Magnetic moments of Hf2V3Ru (P63/mmc)

The starting structure is Materials Project mp-1224435.

Method
VASP relaxed the atoms and the lattice in PBE, with PBE PAW potentials (V_pv, Ru_pv, Hf_pv), a 520 eV cutoff, Gaussian smearing of 0.1 eV and 6×6×3 k-points along the computed cell's own vectors. The spins are collinear and spin–orbit coupling is left out, so no moment has an orbital part. An atom's moment is the part within a sphere round it, so the atoms' moments needn't add up to the cell's.

Computing times, on virtual CPUs of a shared server
Method | k-points | Work | Runs | Total CPU time
PBE (VASP) | 6×6×3 | 1 cell of 12 atoms, relaxed | 6 | 2.7 h
A total includes any relaxation, mostly from another method's geometry, and further runs for band edges, spin states, other properties or references, whose cells and meshes can differ.

The PBE formation energy is against the pure elements, each relaxed by the same method, and has no fitted corrections. In a test on known compounds, such values lay typically 0.05 eV per atom from measured enthalpies, and over 0.18 in one case of ten. It doesn't show whether the crystal is stable against other compounds.

Structure
The crystal is hexagonal (P63/mmc). Its 12-atom cell in POSCAR format:
Hf2V3Ru
1.0
5.2367 0 0
-2.6183 4.5351 0
0 0 8.2469
V Ru Hf
6 2 4
Direct
0.1699 0.3399 0.75
0.6601 0.8301 0.75
0.1699 0.8301 0.75
0.8301 0.6601 0.25
0.3399 0.1699 0.25
0.8301 0.1699 0.25
0 0 0
0 0 0.5
0.6667 0.3333 0.9395
0.3333 0.6667 0.0605
0.3333 0.6667 0.4395
0.6667 0.3333 0.5605

Spin moments in μB, in the same order of atoms:
PBE: 0.00 0.00 0.00 0.00 0.00 0.00 0.00 0.00 0.00 0.00 0.00 0.00

Results
Property | Method and value
Net spin moment of the 12-atom cell | PBE gives 0.00 μB
Formation energy | PBE gives −0.300 eV/atom
Volume | PBE gives 16.32 Å³ per atom

In PBE the state given has no atom with a moment of 0.1 μB or more, and no gap or one of under 0.1 eV. Its spins started with sizes of 2.5 μB on V. The crystal was first relaxed from a start with parallel spins, and two other patterns of signs were then tried at that geometry. Both ended with much the same moments as the first. An order that wasn't tried may lie lower. The relaxation kept the symmetry of the atoms and their starting spins. Any distortions of under 0.02 Å were then averaged out.